Relaxed structures: CeFeGe2

In CeFeGe2, every Ge atom was replaced by Ga or Pb. Each began in the structure of CeFeGe2, and the atoms and the lattice relaxed within its symmetry.

CeFeGe2 (Cmcm), unstable to distortion according to a learned potential, relaxed in PBEsol (our DFT code):
{"group": "Cmcm", "cell": {"a": 4.085, "b": 16.81, "c": 4.126}, "sites": [["Ce", "4c", 0, 0.1123, 0.25], ["Fe", "4c", 0, 0.3229, 0.25], ["Ge", "4c", 0, 0.2502, 0.75], ["Ge", "4c", 0, 0.4574, 0.25]]}

CeFeGe2 (Cmcm), unstable to distortion according to a learned potential, relaxed in MS0 (VASP):
{"group": "Cmcm", "cell": {"a": 4.071, "b": 16.683, "c": 4.154}, "sites": [["Ce", "4c", 0, 0.1124, 0.25], ["Fe", "4c", 0, 0.3225, 0.25], ["Ge", "4c", 0, 0.2505, 0.75], ["Ge", "4c", 0, 0.4575, 0.25]]}

CeFeGe2 (Cmcm), unstable to distortion according to a learned potential, relaxed in r2SCAN+rVV10 (our DFT code):
{"group": "Cmcm", "cell": {"a": 4.129, "b": 16.789, "c": 4.144}, "sites": [["Ce", "4c", 0, 0.1124, 0.25], ["Fe", "4c", 0, 0.3222, 0.25], ["Ge", "4c", 0, 0.2501, 0.75], ["Ge", "4c", 0, 0.457, 0.25]]}

CeFeGe2 (Cmcm), unstable to distortion according to a learned potential, relaxed in HSE12s (our DFT code) (doubtful: it relaxed to a cell whose proportions differ from the given one's by over 8%):
{"group": "Cmcm", "cell": {"a": 3.899, "b": 16.9, "c": 4.301}, "sites": [["Ce", "4c", 0, 0.1084, 0.25], ["Fe", "4c", 0, 0.3252, 0.25], ["Ge", "4c", 0, 0.2569, 0.75], ["Ge", "4c", 0, 0.4622, 0.25]]}

CeFeGa2 (Cmcm), relaxed in PBEsol (our DFT code):
{"group": "Cmcm", "cell": {"a": 3.666, "b": 18.82, "c": 4.056}, "sites": [["Ce", "4c", 0, 0.1197, 0.25], ["Fe", "4c", 0, 0.3369, 0.25], ["Ga", "4c", 0, 0.2506, 0.75], ["Ga", "4c", 0, 0.4635, 0.25]]}

CeFeGa2 (Cmcm), relaxed in MS0 (VASP) (doubtful: it relaxed to a cell whose proportions differ from the given one's by over 8%):
{"group": "Cmcm", "cell": {"a": 3.548, "b": 18.777, "c": 4.22}, "sites": [["Ce", "4c", 0, 0.1159, 0.75], ["Fe", "4c", 0, 0.3359, 0.75], ["Ga", "4c", 0, 0.2529, 0.25], ["Ga", "4c", 0, 0.4644, 0.75]]}

CeFeGa2 (Cmcm), relaxed in r2SCAN+rVV10 (our DFT code):
{"group": "Cmcm", "cell": {"a": 3.693, "b": 18.793, "c": 4.084}, "sites": [["Ce", "4c", 0, 0.1194, 0.25], ["Fe", "4c", 0, 0.3364, 0.25], ["Ga", "4c", 0, 0.2506, 0.75], ["Ga", "4c", 0, 0.4636, 0.25]]}

CeFeGa2 (Cmcm), relaxed in HSE12s (our DFT code) (doubtful: it relaxed to a cell whose proportions differ from the given one's by over 8%):
{"group": "Cmcm", "cell": {"a": 3.569, "b": 18.802, "c": 4.244}, "sites": [["Ce", "4c", 0, 0.1156, 0.25], ["Fe", "4c", 0, 0.3342, 0.25], ["Ga", "4c", 0, 0.2533, 0.75], ["Ga", "4c", 0, 0.4641, 0.25]]}

CeFeGa2 (Cmcm), relaxed in HSE06 (our DFT code) (doubtful: it relaxed to a cell whose proportions differ from the given one's by over 8%):
{"group": "Cmcm", "cell": {"a": 3.435, "b": 19.403, "c": 4.221}, "sites": [["Ce", "4c", 0, 0.1165, 0.25], ["Fe", "4c", 0, 0.3397, 0.25], ["Ga", "4c", 0, 0.2509, 0.75], ["Ga", "4c", 0, 0.4643, 0.25]]}
